Mn2STe (R-3m)

The starting structure is that of MnS (Fm-3m), with half of the S replaced by Te in one ordered arrangement.

How was it computed?
We optimised the atoms and lattice with plane-wave PBEsol in VASP, keeping the symmetry. We then ran SCAN (VASP) on the result. For comparison we relaxed it with the machine-learned potential PET-OMat-S.

Computing times, on virtual CPUs of a shared server
Method | k-points | One run
PBEsol (VASP) | 11×11×11 | 2.4 min on 4 CPUs
SCAN (VASP) | 11×11×11 | 6.5 min on 6 CPUs
PET-OMat-S | n/a | under 1 s on 1 CPU
One run is the wall time to compute the 4-atom cell from scratch, at fixed geometry with those k-points, plus any analysis of its bands, orbitals and charges, which differs between methods.

The density of states is a broadened average over interpolated bands, and can be 20% or more from the value at the Fermi level itself. The orbitals' densities at the program's own Fermi level add up to more than the PBEsol density of states. Two such values in three are over 10% too low, and some by half. The formation energy's elemental references include antiferromagnetic fcc Mn and the S8 molecule. The Fermi velocity is from interpolated bands, which at times puts it 10 to 20% too low. Bulk Mn2STe was computed with one antiparallel order, which can lower its symmetry. At its relaxed geometry under PBEsol, the parallel order ends about 85 meV per magnetic atom higher, and no other order was tried.

What does the calculation predict?
Formation energy (eV/atom): PBEsol gives −0.237, PET-OMat-S gives −0.275
Volume per atom (Å³): PBEsol gives 17.98, PET-OMat-S gives 19.09
Bulk modulus (GPa): PET-OMat-S gives 51
Density of states at E_F (states/eV per atom): PBEsol gives 0.26, SCAN gives 0.09
Mean Fermi velocity (10⁵ m/s): PBEsol gives 2.2

It has no band gap in PBEsol, and the states at the Fermi level are mainly Mn d. In GPAW, PBEsol gives a formation energy of −0.195 eV/atom.

What is known of its stability?
At 0 K, PET-OMat-S finds no imaginary vibration in a supercell of 32 atoms.

Where are the atoms?
data_Mn2STe
_symmetry_space_group_name_H-M 'R-3m'
_symmetry_Int_Tables_number 166
_cell_length_a 3.716
_cell_length_b 3.716
_cell_length_c 18.044
_cell_angle_alpha 90
_cell_angle_beta 90
_cell_angle_gamma 120
loop_
_atom_site_label
_atom_site_fract_x
_atom_site_fract_y
_atom_site_fract_z
S1 0 0 0.5
Mn1 0 0 0.2288
Te1 0 0 0